Relaxed structures: K6Cl5Br

The amount of S in K6Cl5Br was varied, by putting it in place of one Cl atom (site 1 of 3) in cells of 24 and 12 atoms. In each cell the atoms and the lattice relaxed.

S substituting for Cl (site 1 of 3) in K6Cl5Br (C2/m), 10% S, spin-polarized, relaxed in PBEsol (VASP):
24
Lattice="0.0023 8.8903 -0.0013 2.5693 4.4468 -7.2623 -11.6855 -2.2257 -0.0451" pbc="T T T"
Cl -1.299 4.448 -7.256
Cl -1.324 8.887 -7.247
K -3.88 4.448 -5.508
K -3.936 8.889 -5.504
K -7.792 2.202 -5.431
K -7.784 6.688 -5.434
K -0.047 6.675 -5.403
K -0.071 11.106 -5.403
Cl -2.658 2.21 -3.681
Cl -2.639 6.682 -3.681
S -6.451 4.445 -3.632
Cl 1.263 4.431 -3.627
Cl -6.455 8.889 -3.632
Cl 1.281 8.903 -3.628
K -9.041 -0.002 -1.888
K -9.097 4.44 -1.891
K -1.392 4.438 -1.913
K -1.362 8.898 -1.916
K -5.145 2.201 -1.777
K -5.138 6.685 -1.781
Cl -7.78 2.221 -0.042
Br -0.005 2.227 -0.016
Cl -7.778 6.665 -0.043
Br -0.034 6.665 -0.015

S substituting for Cl (site 1 of 3) in K6Cl5Br (C2/m), 20% S, spin-polarized, relaxed in PBEsol (VASP) (doubtful):
12
Lattice="0 4.3577 0 -2.5368 0 7.3706 11.7594 -2.1788 0.1242" pbc="T T T"
Cl 7.882 2.179 0.145
K 5.267 2.179 1.848
K 1.314 0 1.86
K 9.14 0 2.016
Cl 6.526 0 3.722
S 2.704 2.179 3.761
Cl 10.481 2.179 3.824
K 0.068 2.179 5.532
K 7.81 2.179 5.52
K 4.07 0 5.706
Cl 1.393 0 7.399
Br 9.172 0 7.446
